Relaxed structures: GeSi11

In GeSi11, one Si atom in 44 (site 9 of 11) was replaced by B or Mg. All runs used one cell of 48 atoms, in which the atoms and the lattice relaxed.

GeSi11 (P3m1), relaxed in PBE (GPAW):
{"group": "P3m1", "cell": {"a": 3.873, "c": 19.182}, "sites": [["Ge", "1b", "1/3", "2/3", 0.9789], ["Si", "1b", "1/3", "2/3", 0.1889], ["Si", "1b", "1/3", "2/3", 0.3133], ["Si", "1b", "1/3", "2/3", 0.5205], ["Si", "1b", "1/3", "2/3", 0.6448], ["Si", "1b", "1/3", "2/3", 0.8518], ["Si", "1c", "2/3", "1/3", 0.0235], ["Si", "1c", "2/3", "1/3", 0.1475], ["Si", "1c", "2/3", "1/3", 0.3547], ["Si", "1c", "2/3", "1/3", 0.479], ["Si", "1c", "2/3", "1/3", 0.6863], ["Si", "1c", "2/3", "1/3", 0.8107]]}

B substituting for Si (site 9 of 11) in GeSi11 (P3m1), 1 in 44, relaxed in PBE (GPAW):
{"group": "P3m1", "cell": {"a": 7.693, "c": 19.071}, "sites": [["B", "1a", 0, 0, 0.148], ["Ge", "1b", "1/3", "2/3", 0.9798], ["Ge", "3d", 0.3248, 0.1624, 0.9819], ["Si", "1a", 0, 0, 0.0392], ["Si", "1a", 0, 0, 0.3548], ["Si", "1a", 0, 0, 0.479], ["Si", "1a", 0, 0, 0.6859], ["Si", "1a", 0, 0, 0.8106], ["Si", "1b", "1/3", "2/3", 0.187], ["Si", "1b", "1/3", "2/3", 0.3114], ["Si", "1b", "1/3", "2/3", 0.5191], ["Si", "1b", "1/3", "2/3", 0.6445], ["Si", "1b", "1/3", "2/3", 0.8529], ["Si", "3d", 0.301, 0.1505, 0.184], ["Si", "3d", 0.3294, 0.1647, 0.3092], ["Si", "3d", 0.3309, 0.1655, 0.8543], ["Si", "3d", 0.3342, 0.1671, 0.6446], ["Si", "3d", 0.3344, 0.1672, 0.5197], ["Si", "3d", 0.5, 0.0001, 0.6872], ["Si", "3d", 0.5002, 0.0004, 0.4768], ["Si", "3d", 0.5004, 0.0009, 0.8123], ["Si", "3d", 0.5006, 0.0011, 0.0253], ["Si", "3d", 0.5009, 0.0018, 0.3516], ["Si", "3d", 0.5021, 0.0042, 0.149]]}

Mg substituting for Si (site 9 of 11) in GeSi11 (P3m1), 1 in 44, relaxed in PBE (GPAW):
{"group": "P3m1", "cell": {"a": 7.747, "c": 19.377}, "sites": [["Ge", "1b", "1/3", "2/3", 0.9786], ["Ge", "3d", 0.3329, 0.1664, 0.9749], ["Mg", "1a", 0, 0, 0.1461], ["Si", "1a", 0, 0, 0.0172], ["Si", "1a", 0, 0, 0.3542], ["Si", "1a", 0, 0, 0.4782], ["Si", "1a", 0, 0, 0.6868], ["Si", "1a", 0, 0, 0.8103], ["Si", "1b", "1/3", "2/3", 0.1898], ["Si", "1b", "1/3", "2/3", 0.314], ["Si", "1b", "1/3", "2/3", 0.5222], ["Si", "1b", "1/3", "2/3", 0.6446], ["Si", "1b", "1/3", "2/3", 0.8514], ["Si", "3d", 0.0003, 0.5001, 0.6854], ["Si", "3d", 0.0007, 0.5003, 0.1461], ["Si", "3d", 0.001, 0.5005, 0.8084], ["Si", "3d", 0.0011, 0.5005, 0.4808], ["Si", "3d", 0.0024, 0.5012, 0.3581], ["Si", "3d", 0.3321, 0.1661, 0.5212], ["Si", "3d", 0.3324, 0.1662, 0.6444], ["Si", "3d", 0.3367, 0.1683, 0.8494], ["Si", "3d", 0.3394, 0.1697, 0.3162], ["Si", "3d", 0.3589, 0.1795, 0.1952], ["Si", "3d", 0.5014, 0.0028, 0.0222]]}
